Relaxed structures: ScCuO2

Films of ScCuO2 with (11-20) faces were cut to different thicknesses. Each has the bulk's composition, and bare surfaces. The in-plane lattice was held at the bulk's, and all atoms relaxed.

The (11-20) surface of ScCuO2 (P63/mmc), 4.9 Å film, relaxed in PBE:
24
Lattice="11.4269 0 0 0 5.6195 0 0 0 16.2444" pbc="T T F"
O 6.739 1.094 6.566
Cu 8.57 1.133 6.646
O 10.402 1.094 6.566
Sc 0 2.81 6.633
Sc 5.713 2.81 6.633
O 1.025 4.525 6.566
Cu 2.857 4.486 6.646
O 4.688 4.525 6.566
Sc 0 0 8.122
Sc 5.713 0 8.122
O 1.036 1.889 8.122
O 4.677 1.889 8.122
Cu 2.857 2.101 8.122
Cu 8.57 3.518 8.122
O 6.749 3.731 8.122
O 10.391 3.731 8.122
Cu 8.57 1.133 9.598
Sc 0 2.81 9.611
Sc 5.713 2.81 9.611
Cu 2.857 4.486 9.598
O 6.739 1.094 9.678
O 10.402 1.094 9.678
O 1.025 4.525 9.678
O 4.688 4.525 9.678

The (11-20) surface of ScCuO2 (P63/mmc), 6.5 Å film, relaxed in PBE:
32
Lattice="11.4269 0 0 0 5.6195 0 0 0 17.8666" pbc="T T F"
O 6.744 1.102 6.523
O 10.397 1.102 6.523
O 1.03 4.517 6.523
O 4.683 4.517 6.523
Cu 8.57 1.115 6.621
Cu 2.857 4.505 6.621
Sc 0 2.81 6.769
Sc 5.713 2.81 6.769
Sc 0 0 7.905
Sc 5.713 0 7.905
O 1.027 1.85 8.17
Cu 2.857 1.893 8.241
O 4.686 1.85 8.17
Cu 8.57 3.726 8.241
O 6.74 3.769 8.17
O 10.4 3.769 8.17
Cu 8.57 0.917 9.625
Cu 2.857 4.703 9.625
O 6.74 0.96 9.697
O 10.4 0.96 9.697
O 1.027 4.66 9.697
O 4.686 4.66 9.697
Sc 0 2.81 9.962
Sc 5.713 2.81 9.962
Sc 0 0 11.098
Sc 5.713 0 11.098
Cu 2.857 1.695 11.246
Cu 8.57 3.925 11.246
O 1.03 1.708 11.344
O 4.683 1.708 11.344
O 6.744 3.912 11.344
O 10.397 3.912 11.344

The (11-20) surface of ScCuO2 (P63/mmc), 8.1 Å film, relaxed in PBE:
40
Lattice="11.4269 0 0 0 5.6195 0 0 0 19.4888" pbc="T T F"
O 6.745 1.094 6.56
Cu 8.57 1.123 6.64
O 10.396 1.094 6.56
O 1.031 4.526 6.56
Cu 2.857 4.496 6.64
O 4.682 4.526 6.56
Sc 0 2.81 6.683
Sc 5.713 2.81 6.683
Sc 0 0 8.02
Sc 5.713 0 8.02
O 1.031 1.877 8.126
O 4.682 1.877 8.126
O 6.744 3.742 8.126
O 10.396 3.742 8.126
Cu 2.857 2 8.193
Cu 8.57 3.62 8.193
O 6.719 0.941 9.744
O 10.422 0.941 9.744
Cu 8.57 1.003 9.744
Sc 0 2.81 9.744
Sc 5.713 2.81 9.744
Cu 2.857 4.617 9.744
O 1.005 4.678 9.744
O 4.708 4.678 9.744
Cu 2.857 2 11.296
Cu 8.57 3.62 11.296
O 1.031 1.877 11.362
O 4.682 1.877 11.362
O 6.744 3.742 11.362
O 10.396 3.742 11.362
Sc 0 0 11.469
Sc 5.713 0 11.469
Cu 8.57 1.123 12.849
Sc 0 2.81 12.806
Sc 5.713 2.81 12.806
Cu 2.857 4.496 12.849
O 6.745 1.094 12.928
O 10.396 1.094 12.928
O 1.031 4.526 12.928
O 4.682 4.526 12.928
